Relaxed structures: HfZrTaN3

Hydrostatic pressure was applied to HfZrTaN3. The atoms and the lattice relaxed at each pressure.

HfZrTaN3 (P3m1), at 5 GPa, relaxed in PBE:
{"group": "P3m1", "cell": {"a": 3.182, "c": 15.509}, "sites": [["Hf", "1b", "1/3", "2/3", 0.2515], ["Hf", "1c", "2/3", "1/3", 0.911], ["N", "1a", 0, 0, 0.3347], ["N", "1a", 0, 0, 0.8259], ["N", "1b", "1/3", "2/3", 0.511], ["N", "1b", "1/3", "2/3", 0.9922], ["N", "1c", "2/3", "1/3", 0.1695], ["N", "1c", "2/3", "1/3", 0.6671], ["Ta", "1a", 0, 0, 0.5876], ["Ta", "1b", "1/3", "2/3", 0.7459], ["Zr", "1a", 0, 0, 0.0811], ["Zr", "1c", "2/3", "1/3", 0.4225]]}

HfZrTaN3 (P3m1), at 10 GPa, relaxed in PBE:
{"group": "P3m1", "cell": {"a": 3.165, "c": 15.427}, "sites": [["Hf", "1b", "1/3", "2/3", 0.2514], ["Hf", "1c", "2/3", "1/3", 0.9112], ["N", "1a", 0, 0, 0.3347], ["N", "1a", 0, 0, 0.8261], ["N", "1b", "1/3", "2/3", 0.5107], ["N", "1b", "1/3", "2/3", 0.9925], ["N", "1c", "2/3", "1/3", 0.1693], ["N", "1c", "2/3", "1/3", 0.6671], ["Ta", "1a", 0, 0, 0.5875], ["Ta", "1b", "1/3", "2/3", 0.7461], ["Zr", "1a", 0, 0, 0.0811], ["Zr", "1c", "2/3", "1/3", 0.4224]]}

HfZrTaN3 (P3m1), at 20 GPa, relaxed in PBE:
{"group": "P3m1", "cell": {"a": 3.134, "c": 15.278}, "sites": [["Hf", "1b", "1/3", "2/3", 0.2514], ["Hf", "1c", "2/3", "1/3", 0.9113], ["N", "1a", 0, 0, 0.3347], ["N", "1a", 0, 0, 0.8264], ["N", "1b", "1/3", "2/3", 0.5102], ["N", "1b", "1/3", "2/3", 0.9929], ["N", "1c", "2/3", "1/3", 0.1691], ["N", "1c", "2/3", "1/3", 0.667], ["Ta", "1a", 0, 0, 0.5872], ["Ta", "1b", "1/3", "2/3", 0.7464], ["Zr", "1a", 0, 0, 0.0812], ["Zr", "1c", "2/3", "1/3", 0.4221]]}
